Relaxed structures: ThTi2O6

In ThTi2O6, a fraction x of the Ti atoms was replaced by Zr. Every composition used one cell of 9 atoms with 2 of these sites, and the atoms and the lattice relaxed.

ThTi2O6 (C2/m), relaxed in SG4 (VASP):
{"group": "C2/m", "cell": {"a": 9.866, "b": 3.813, "c": 7.017, "beta": 119.85}, "sites": [["O", "4i", 0.0249, 0, 0.6893], ["O", "4i", 0.1546, 0.5, 0.106], ["O", "4i", 0.2242, 0.5, 0.5981], ["Th", "2a", 0, 0, 0], ["Ti", "4i", 0.1768, 0, 0.6064]]}

ThZrTiO6 (Cm), relaxed in PBEsol (our DFT code):
{"group": "Cm", "cell": {"a": 10.267, "b": 3.88, "c": 7.11, "beta": 120.24}, "sites": [["O", "2a", 0.0148, 0, 0.69], ["O", "2a", 0.1544, 0.5, 0.1068], ["O", "2a", 0.2329, 0.5, 0.5969], ["O", "2a", 0.2709, 0, 0.3876], ["O", "2a", 0.3584, 0, 0.9132], ["O", "2a", 0.4661, 0.5, 0.3038], ["Th", "2a", 0.0054, 0, 0.0066], ["Ti", "2a", 0.3208, 0.5, 0.3853], ["Zr", "2a", 0.1763, 0, 0.6099]]}

ThZrTiO6 (Cm), relaxed in SG4 (VASP):
{"group": "Cm", "cell": {"a": 10.279, "b": 3.883, "c": 7.113, "beta": 120.34}, "sites": [["O", "2a", 0.015, 0, 0.69], ["O", "2a", 0.1543, 0.5, 0.1065], ["O", "2a", 0.2331, 0.5, 0.5973], ["O", "2a", 0.2705, 0, 0.3874], ["O", "2a", 0.3586, 0, 0.9132], ["O", "2a", 0.466, 0.5, 0.3036], ["Th", "2a", 0.0054, 0, 0.0065], ["Ti", "2a", 0.3209, 0.5, 0.3857], ["Zr", "2a", 0.1763, 0, 0.6097]]}

ThZr2O6 (C2/m), relaxed in SG4 (VASP):
{"group": "C2/m", "cell": {"a": 10.671, "b": 3.932, "c": 7.209, "beta": 120.66}, "sites": [["O", "4i", 0.0222, 0, 0.6948], ["O", "4i", 0.1422, 0.5, 0.0872], ["O", "4i", 0.2387, 0.5, 0.613], ["Th", "2a", 0, 0, 0], ["Zr", "4i", 0.1784, 0, 0.6165]]}
